Computed properties of HfTi2Pt4Sb4 (Aem2)

This crystal was derived from HfTi2Pt4Sb4 (I-42m) by rearranging the Ti and Hf atoms into a pattern of space group Aem2.

How was it computed?
HSE06: hybrid DFT (VASP), gave the structure
r2SCAN: meta-GGA DFT (VASP), relaxed for itself
PET-OMat-S: machine-learned potential, relaxed for itself
TPSS: meta-GGA DFT (VASP), at the HSE06 geometry

Computing times, on virtual CPUs of a shared Intel Xeon server
Method | k-points | One run
HSE06 (VASP) | 2×2×2 | 31 min on 16 CPUs
r2SCAN (VASP) | 3×3×3 | 3.7 min on 6 CPUs
TPSS (VASP) | 3×3×3 | 9.4 min on 4 CPUs
OFR2 (VASP) | 3×3×3 | 6.9 min on 2 CPUs
DD-RSH-CAM (VASP) | 2×2×2 | 16 min on 16 CPUs
PET-OMat-S | n/a | under 1 s on 1 CPU
One run is the wall time to compute the 22-atom cell from scratch, at fixed geometry with those k-points, plus any analysis of its bands, orbitals and charges, which differs between methods. One run of DD-RSH-CAM (VASP) leaves out the run for its permittivity. Semilocal runs correct the energies, forces and stresses of HSE06 (VASP) for a coarse k-mesh, and a single run's time leaves them out.

Spin-orbit coupling is left out of the properties listed below, though the crystal holds Pt and Sb. The HSE06 k-mesh is coarse, which can put its gap about 0.05 eV off.

What does the calculation predict?
Property | Method and value
Band gap (eV) | HSE06 gives 1.36, r2SCAN gives 0.95, TPSS gives 0.76
Formation energy (eV/atom) | HSE06 gives −1.000, r2SCAN gives −0.916, PET-OMat-S gives −0.754
Volume per atom (Å³) | HSE06 gives 21.52, r2SCAN gives 21.84, PET-OMat-S gives 22.26
Bulk modulus (GPa) | PET-OMat-S gives 114
Harmonic-mean electron mass (m_e) | r2SCAN gives 0.975

In HSE06 the gap is nearly direct in this ordered cell.

What is known of its stability?
At 0 K, PET-OMat-S finds no imaginary vibration at the zone centre.

Where are the atoms?
Orthorhombic, Aem2 (No. 39), with a = 8.793 Å, b = 8.800 Å, c = 12.239 Å
Ti 4a (0, 0, 0.4990), 4c (0.248, 1/4, 0.7501)
Hf 4b (1/2, 0, 0.0008)
Sb 4a (0, 0, 0.2472), 4b (1/2, 0, 0.2524), 4c (0.248, 1/4, 0.0179), 4c (0.247, 1/4, 0.4820)
Pt 8d (0.245, 0.018, 0.8795), 4c (0.018, 1/4, 0.6183), 4c (0.519, 1/4, 0.1234)